Relaxed structures: Pd2Al

Films of Pd2Al with (100) faces were cut to different thicknesses. Each has the bulk's composition, and bare surfaces. The in-plane lattice was held at the bulk's, and all atoms relaxed.

The (100) surface of Pd2Al (Pnma), 5.4 Å film, relaxed in r2SCAN:
12
Lattice="4.0716 0 0 0 7.804 0 0 0 17.9196" pbc="T T F"
Pd 1.018 5.612 6.615
Pd 1.018 0.474 7.355
Al 1.018 3.039 7.46
Al 3.054 6.933 7.865
Pd 3.054 4.4 7.972
Pd 3.054 1.753 8.62
Pd 1.018 6.051 9.299
Pd 1.018 3.404 9.948
Al 1.018 0.871 10.055
Al 3.054 4.765 10.46
Pd 3.054 7.33 10.564
Pd 3.054 2.192 11.304

The (100) surface of Pd2Al (Pnma), 5.4 Å film, relaxed in PBEsol:
12
Lattice="4.0514 0 0 0 7.7785 0 0 0 17.9196" pbc="T T F"
Pd 1.013 5.598 6.643
Pd 1.013 0.475 7.374
Al 1.013 3.036 7.434
Al 3.039 6.908 7.858
Pd 3.039 4.391 7.997
Pd 3.039 1.757 8.615
Pd 1.013 6.021 9.304
Pd 1.013 3.387 9.923
Al 1.013 0.87 10.062
Al 3.039 4.742 10.486
Pd 3.039 7.304 10.546
Pd 3.039 2.181 11.277

The (100) surface of Pd2Al (Pnma), 8.1 Å film, relaxed in r2SCAN:
18
Lattice="4.0716 0 0 0 7.804 0 0 0 20.6105" pbc="T T F"
Pd 1.018 5.538 6.632
Pd 1.018 0.491 7.256
Al 1.018 3.056 7.492
Al 3.054 6.921 7.754
Pd 3.054 4.424 8.164
Pd 3.054 1.737 8.62
Pd 1.018 6.134 9.218
Al 1.018 0.86 9.898
Pd 1.018 3.429 9.994
Pd 3.054 7.331 10.617
Al 3.054 4.762 10.712
Pd 3.054 2.232 11.393
Pd 1.018 5.639 11.991
Pd 1.018 0.522 12.447
Al 1.018 3.019 12.857
Al 3.054 6.958 13.119
Pd 3.054 4.393 13.354
Pd 3.054 1.636 13.979

The (100) surface of Pd2Al (Pnma), 8.1 Å film, relaxed in PBEsol:
18
Lattice="4.0514 0 0 0 7.7785 0 0 0 20.6105" pbc="T T F"
Pd 1.013 5.532 6.661
Pd 1.013 0.492 7.286
Al 1.013 3.05 7.482
Al 3.039 6.901 7.767
Pd 3.039 4.412 8.173
Pd 3.039 1.743 8.63
Pd 1.013 6.097 9.233
Al 1.013 0.849 9.904
Pd 1.013 3.409 9.988
Pd 3.039 7.298 10.623
Al 3.039 4.738 10.707
Pd 3.039 2.208 11.377
Pd 1.013 5.633 11.98
Pd 1.013 0.523 12.438
Al 1.013 3.012 12.844
Al 3.039 6.939 13.129
Pd 3.039 4.381 13.324
Pd 3.039 1.642 13.949

The (100) surface of Pd2Al (Pnma), 10.8 Å film, relaxed in r2SCAN:
24
Lattice="4.0716 0 0 0 7.804 0 0 0 23.3014" pbc="T T F"
Pd 1.018 5.476 6.624
Pd 1.018 0.431 7.246
Al 1.018 2.975 7.466
Al 3.054 6.874 7.782
Pd 3.054 4.361 8.13
Pd 3.054 1.658 8.618
Pd 1.018 6.125 9.207
Pd 1.018 3.392 9.943
Al 1.018 0.814 9.971
Al 3.054 4.73 10.648
Pd 3.054 7.285 10.739
Pd 3.054 2.192 11.392
Pd 1.018 5.612 11.909
Pd 1.018 0.519 12.563
Al 1.018 3.074 12.654
Al 3.054 6.99 13.33
Pd 3.054 4.412 13.358
Pd 3.054 1.679 14.095
Pd 1.018 6.146 14.683
Pd 1.018 3.443 15.172
Al 1.018 0.93 15.519
Al 3.054 4.829 15.836
Pd 3.054 7.373 16.055
Pd 3.054 2.328 16.677

The (100) surface of Pd2Al (Pnma), 10.8 Å film, relaxed in PBEsol:
24
Lattice="4.0514 0 0 0 7.7785 0 0 0 23.3014" pbc="T T F"
Pd 1.013 5.489 6.661
Pd 1.013 0.449 7.294
Al 1.013 2.989 7.462
Al 3.039 6.87 7.8
Pd 3.039 4.366 8.148
Pd 3.039 1.688 8.641
Pd 1.013 6.093 9.23
Pd 1.013 3.378 9.949
Al 1.013 0.809 9.975
Al 3.039 4.715 10.656
Pd 3.039 7.262 10.744
Pd 3.039 2.175 11.389
Pd 1.013 5.603 11.912
Pd 1.013 0.517 12.557
Al 1.013 3.063 12.645
Al 3.039 6.97 13.326
Pd 3.039 4.4 13.353
Pd 3.039 1.685 14.071
Pd 1.013 6.091 14.661
Pd 1.013 3.413 15.154
Al 1.013 0.909 15.502
Al 3.039 4.79 15.839
Pd 3.039 7.33 16.007
Pd 3.039 2.29 16.64
